Crystal record: Y3Ir2Pd (P4/mmm)

This crystal was modelled from Y3Ir2Au (P4/mmm) by replacing Au by Pd.

Structure relaxed by r2SCAN in our DFT code. Relaxed separately: PBEsol (our DFT code).

Computing times, on virtual CPUs of a shared AMD EPYC server
Method | k-points | One run
r2SCAN (our DFT code) | 11×11×4 | 43 s on 1 CPU
PBEsol (our DFT code) | 11×11×4 | 29 s on 1 CPU
r2SCAN+D3(BJ)-ATM (our DFT code) | 11×11×4 | 33 s on 1 CPU
MS-PBEl (VASP) | 11×11×4 | not given
HSE06 (our DFT code) | 9×9×3 | 65 s on 4 CPUs
One run is the wall time to compute the 6-atom cell from scratch, at fixed geometry with those k-points, plus any analysis of its bands, orbitals and charges, which differs between methods.

The plasma energy is the unscreened one, from the bands' slopes on the Fermi surface, which was sampled on a fine grid of its own, and not on the k-mesh. It is not the plasmon's energy, which is shifted by transitions between bands. Among metals that have been measured, Drude fits to optical data mostly come within 10% of such values for simple and noble metals. They are up to about 40% lower for transition metals and their compounds, and lower still for strongly correlated ones. The mean over directions is a root mean square. Spin-orbit coupling can matter with Ir: in tests on metals with 5d elements, it lowered the plasma energy by 5% typically and 17% at most. The resistivity is only the part that phonons cause in a perfect, ordered crystal, by the Boltzmann equation with harmonic phonons and no thermal expansion. In tests, half of 74 compounds measured 1.1 to 2 times r2SCAN's value, or 1.2 to 2.1 times PBEsol's, in part from their defects. A quarter measured more, carbides often several times as much, and a few about a third less than was computed. Spin-orbit coupling is left out, and can matter with Ir: in tests with Ta, W, Re, Ir and Pt, leaving it out put the resistivity 4 to 36% low. The mean over directions is the inverse of the mean conductivity, and is near a polycrystal's value.

Tetragonal, P4/mmm (No. 123), with a = 3.397 Å, c = 10.610 Å
Y 1a (0, 0, 0), 2g (0, 0, 0.3264)
Ir 2h (1/2, 1/2, 0.1665)
Pd 1d (1/2, 1/2, 1/2)

At 0 K, r2SCAN finds no imaginary vibration in a supercell of 192 atoms.

Property | r2SCAN | PBEsol
Formation energy (eV/atom) | −0.908 | −0.803
Volume per atom (Å³) | 20.41 | 19.84
Resistivity from phonons at 300 K (mean over directions), in μΩ cm | 11.3 | 11.1
Drude plasma energy (mean over directions), in eV | 4.99 | 5.08

It has no band gap in r2SCAN. It has none in HSE06 either. TM in the program VASP has no result, as it failed a test of convergence.